Computed properties of W6CdSnSe6 (P-6)

This crystal was modelled from W6CdPbSe6 (P-6; itself made from Mo3InSe3 by substitution) by replacing Pb by Sn.

The geometry is from PBE (VASP, 450 eV cutoff) under symmetry constraints. Values from the machine-learned potential PET-OMat-S follow a separate relaxation.

Computing times, on virtual CPUs of a shared server
Method | k-points | One run
PBE (VASP) | 4×4×7 | 2.5 min on 2 CPUs
LAK (VASP) | 4×4×7 | 6.4 min on 2 CPUs
HSE03 (VASP) | 2×2×4 | 14 min on 8 CPUs
PET-OMat-S | n/a | under 1 s on 1 CPU
One run is the wall time to compute the 14-atom cell from scratch, at fixed geometry with those k-points, plus any analysis of its bands, orbitals and charges, which differs between methods.

The density of states is a broadened average over interpolated bands, and can be 20% or more from the value at the Fermi level itself.

data_W6CdSnSe6
_symmetry_space_group_name_H-M 'P-6'
_symmetry_Int_Tables_number 174
_cell_length_a 8.774
_cell_length_b 8.774
_cell_length_c 4.565
_cell_angle_alpha 90
_cell_angle_beta 90
_cell_angle_gamma 120
loop_
_atom_site_label
_atom_site_fract_x
_atom_site_fract_y
_atom_site_fract_z
Se1 0.2407 0.281 0
Se2 0.4302 0.0555 0.5
Cd1 0 0 0.5
W1 0.1379 0.5187 0
W2 0.2866 0.4713 0.5
Sn1 0.6667 0.3333 0

Method | Formation energy (eV/atom) | Volume per atom (Å³) | Bulk modulus (GPa) | Density of states within 0.4 eV of E_F (states/eV per atom)
PBE | −0.131 | 21.74 | n/a | 0.32
PET-OMat-S | −0.149 | 21.74 | 43 | n/a

It has no band gap in PBE. The tight-binding model GFN1-xTB disagrees on the volume per atom, giving 18.98 Å³.

At 0 K, PET-OMat-S finds a vibration that is very soft or unstable.